Relaxed structures: Ti2V2C3

Biaxial strain was applied to Ti2V2C3 in the (001) plane. Positive strain is tensile. Indices refer to the conventional cell of the ordered crystal (C2/m). The atoms and the rest of the lattice relaxed, so that the only stress is the imposed one.

Ti2V2C3 (C2/m), relaxed in r2SCAN (VASP):
{"group": "C2/m", "cell": {"a": 10.073, "b": 3.025, "c": 5.121, "beta": 104.04}, "sites": [["C", "2a", 0, 0, 0], ["C", "4i", 0.2477, 0, 0.7436], ["Ti", "4i", 0.1192, 0.5, 0.8666], ["V", "4i", 0.1423, 0, 0.3522]]}

Ti2V2C3 (C2/m), -0.75% biaxial strain in the (001) plane, relaxed in r2SCAN (VASP):
{"group": "C2/m", "cell": {"a": 9.997, "b": 3.002, "c": 5.138, "beta": 103.89}, "sites": [["C", "2a", 0, 0, 0], ["C", "4i", 0.2478, 0, 0.7429], ["Ti", "4i", 0.1196, 0.5, 0.8674], ["V", "4i", 0.1413, 0, 0.3531]]}

Ti2V2C3 (C2/m), -0.75% biaxial strain in the (001) plane, relaxed in PBEsol (VASP):
{"group": "C2/m", "cell": {"a": 9.904, "b": 2.979, "c": 5.102, "beta": 103.61}, "sites": [["C", "2a", 0, 0, 0], ["C", "4i", 0.2478, 0, 0.7435], ["Ti", "4i", 0.12, 0.5, 0.8685], ["V", "4i", 0.1407, 0, 0.3543]]}

Ti2V2C3 (C2/m), -1.5% biaxial strain in the (001) plane, relaxed in r2SCAN (VASP):
{"group": "C2/m", "cell": {"a": 9.922, "b": 2.979, "c": 5.157, "beta": 103.74}, "sites": [["C", "2a", 0, 0, 0], ["C", "4i", 0.2478, 0, 0.7423], ["Ti", "4i", 0.12, 0.5, 0.8683], ["V", "4i", 0.1403, 0, 0.3541]]}

Ti2V2C3 (C2/m), -1.5% biaxial strain in the (001) plane, relaxed in PBEsol (VASP):
{"group": "C2/m", "cell": {"a": 9.829, "b": 2.956, "c": 5.121, "beta": 103.5}, "sites": [["C", "2a", 0, 0, 0], ["C", "4i", 0.2479, 0, 0.7427], ["Ti", "4i", 0.1204, 0.5, 0.8694], ["V", "4i", 0.1397, 0, 0.3553]]}

Ti2V2C3 (C2/m), -2.25% biaxial strain in the (001) plane, relaxed in r2SCAN (VASP):
{"group": "C2/m", "cell": {"a": 9.846, "b": 2.956, "c": 5.176, "beta": 103.6}, "sites": [["C", "2a", 0, 0, 0], ["C", "4i", 0.2479, 0, 0.7415], ["Ti", "4i", 0.1204, 0.5, 0.8692], ["V", "4i", 0.1392, 0, 0.355]]}

Ti2V2C3 (C2/m), -2.25% biaxial strain in the (001) plane, relaxed in PBEsol (VASP):
{"group": "C2/m", "cell": {"a": 9.755, "b": 2.934, "c": 5.143, "beta": 103.4}, "sites": [["C", "2a", 0, 0, 0], ["C", "4i", 0.2479, 0, 0.742], ["Ti", "4i", 0.1209, 0.5, 0.8704], ["V", "4i", 0.1386, 0, 0.3563]]}

Ti2V2C3 (C2/m), -2.25% biaxial strain in the (001) plane, other dimensions held, relaxed in r2SCAN (VASP):
{"group": "C2/m", "cell": {"a": 9.846, "b": 2.956, "c": 5.115, "beta": 103.75}, "sites": [["C", "2a", 0, 0, 0], ["C", "4i", 0.2484, 0, 0.7428], ["Ti", "4i", 0.1198, 0.5, 0.8664], ["V", "4i", 0.1391, 0, 0.3554]]}

Ti2V2C3 (C2/m), -2.25% biaxial strain in the (001) plane, other dimensions held, relaxed in PBEsol (VASP):
{"group": "C2/m", "cell": {"a": 9.755, "b": 2.934, "c": 5.077, "beta": 103.42}, "sites": [["C", "2a", 0, 0, 0], ["C", "4i", 0.2486, 0, 0.7433], ["Ti", "4i", 0.1203, 0.5, 0.8677], ["V", "4i", 0.1385, 0, 0.3568]]}
